Cs3V3C2O12 (P-62m)

The starting structure is that of K3B2Ta3O12 (P-62m), with Ta replaced by V, B replaced by C, and K replaced by Cs.

Method
VASP relaxed the atoms and the lattice in PBE+U, with PBE PAW potentials (C, O, V_pv, Cs_sv), a 520 eV cutoff, Gaussian smearing of 0.05 eV, U = 3.25 eV on V d and 3×3×6 k-points along the computed cell's own vectors. r2SCAN was run once at that geometry, with no U, from the same starting spins. The spins are collinear and spin–orbit coupling is left out, so no moment has an orbital part. An atom's moment is the part within a sphere round it, so the atoms' moments needn't add up to the cell's. In a test, such moments on V to Ni lay typically 0.2 to 0.4 μB from measured ordered moments. In a test, a search of spin orders like the one below ended with antiparallel spins for three in four known antiferromagnets, and with parallel ones for seven in eight ferromagnets.

Computing times, on virtual CPUs of a shared Intel Xeon server
Method | k-points | Work | Runs | Total CPU time
PBE+U (VASP) | 3×3×6 | 1 cell of 20 atoms, relaxed | 7 | 2.1 h
r2SCAN (VASP) | 3×3×6 | 1 cell of 20 atoms, fixed geometry | 1 | 30 min
A total includes any relaxation, mostly from another method's geometry, and further runs for band edges, spin states, other properties or references, whose cells and meshes can differ.

A machine-learned potential finds that the relaxed structure, once disturbed, distorts and gains about 90 meV per atom or more. In a metal, r2SCAN tends to overstate moments. The PBE+U formation energy is against the pure elements, each relaxed by the same method but with no U on V. It includes the fitted corrections of Wang et al. (2021) that the Materials Project uses: −0.687 eV for each O and −1.700 eV for each V. In a test on known compounds, such values lay typically 0.05 eV per atom from measured enthalpies, and over 0.18 in one case of ten. It doesn't show whether the crystal is stable against other compounds.

Structure
The crystal is hexagonal (P-62m). Its 20-atom cell in extended XYZ format, in Å:
20
Lattice="9.4672 0 0 -4.7336 8.1988 0 0 0 3.6682" pbc="T T T"
C 0 5.466 0
C 4.734 2.733 0
O 5.105 3.984 0
O 0.898 6.413 0
O -1.269 5.77 0
O 0.371 4.215 0
O 3.465 2.429 0
O 5.632 1.786 0
O 7.093 0 1.834
O 1.187 2.056 1.834
O -3.546 6.142 1.834
O 1.563 0 0
O 3.952 6.845 0
O -0.782 1.354 0
V 7.466 0 0
V 1.001 1.733 0
V -3.733 6.466 0
Cs 3.977 0 1.834
Cs 2.745 4.755 1.834
Cs -1.988 3.444 1.834

Spin moments in μB, in the same order of atoms:
PBE+U: 0.00 0.00 −0.03 −0.03 −0.03 −0.03 −0.03 −0.03 −0.10 −0.10 −0.10 −0.11 −0.11 −0.11 0.94 0.94 0.94 0.00 0.00 0.00
r2SCAN: 0.00 0.00 −0.02 −0.02 −0.02 −0.02 −0.02 −0.02 −0.10 −0.10 −0.10 −0.09 −0.09 −0.09 0.87 0.87 0.87 0.00 0.00 0.00

Results
Net spin moment of the 20-atom cell: PBE+U gives 2.00 μB, r2SCAN gives 2.00 μB
Formation energy: PBE+U gives −2.104 eV/atom
Volume: PBE+U gives 14.24 Å³ per atom

In PBE+U the state given has parallel spins, and no gap or one of under 0.1 eV. Its spins started with sizes of 3 μB on V. The crystal was first relaxed from a start with parallel spins, and one other pattern of signs was then tried at that geometry. The first state is the one given. The other had antiparallel spins that cancel, and lay 58 meV per atom of V above it. An order that wasn't tried may lie lower. The relaxation kept the symmetry of the atoms and their starting spins. Any distortions of under 0.02 Å were then averaged out.